Trigonal BaSrRu2O6 from first principles

This crystal was built from BaRuO3 (P3m1) by replacing 50% of the Ba by Pb in an ordered pattern, then replacing Pb by Sr.

Method
We optimised the atoms and lattice with plane-wave r2SCAN in VASP, keeping the symmetry. For comparison we relaxed it with PBEsol (VASP) and the machine-learned potential SevenNet-0.

Computing times, on virtual CPUs of a shared AMD EPYC server
Method | k-points | One run
r2SCAN (VASP) | 6×6×6 | not given
r2SCAN (GPAW) | 6×6×6 | 16 min on 8 CPUs
PBEsol (VASP) | 6×6×6 | not given
TPSS (VASP) | 6×6×6 | not given
MS-B86bl (VASP) | 6×6×6 | not given
SevenNet-0 | n/a | under 1 s on 1 CPU
One run is the wall time to compute the 10-atom cell from scratch, at fixed geometry with those k-points, plus any analysis of its bands, orbitals and charges, which differs between methods.

A machine-learned potential finds that this structure, once disturbed, distorts and gains at least 16 meV per atom. The density of states is a broadened average over interpolated bands, and can be 20% or more from the value at the Fermi level itself. The k-mesh alone can make changes of about 3% in the density of states, so its trend here is hardly resolved.

Structure
The crystal is trigonal (P3m1). Its primitive cell in POSCAR format:
BaSrRu2O6
1.0
2.8356 0 4.9115
-5.6713 0 0
0 -5.0869 0
O Ru Sr Ba
6 2 1 1
Direct
0.5112 0.4888 0.9091
0.5112 0.0225 0.9091
0.9775 0.4888 0.9091
0.825 0.175 0.4047
0.825 0.6499 0.4047
0.3501 0.175 0.4047
0.6667 0.3333 0.1624
0.6667 0.3333 0.6578
0 0 0.024
0.3333 0.6667 0.4898

Properties
Method | Formation energy (eV/atom) | Volume per atom (Å³) | Density of states at E_F (states/eV per atom)
r2SCAN | −1.995 | 14.17 | 0.69
PBEsol | −1.889 | 13.88 | 0.67
SevenNet-0 | −1.783 | 14.97 | n/a

It has no band gap in r2SCAN, and the states at the Fermi level are mainly Ru d and O p. The hybrid HSE06 in the program VASP has no result, as it failed a test of convergence. PBEsol+DMFT in the program w2dynamics has no result, as it moved more charge than its fixed density allows.

Stability
At 0 K, SevenNet-0 finds it unstable, with imaginary vibration at the zone centre (down to 121i cm⁻¹).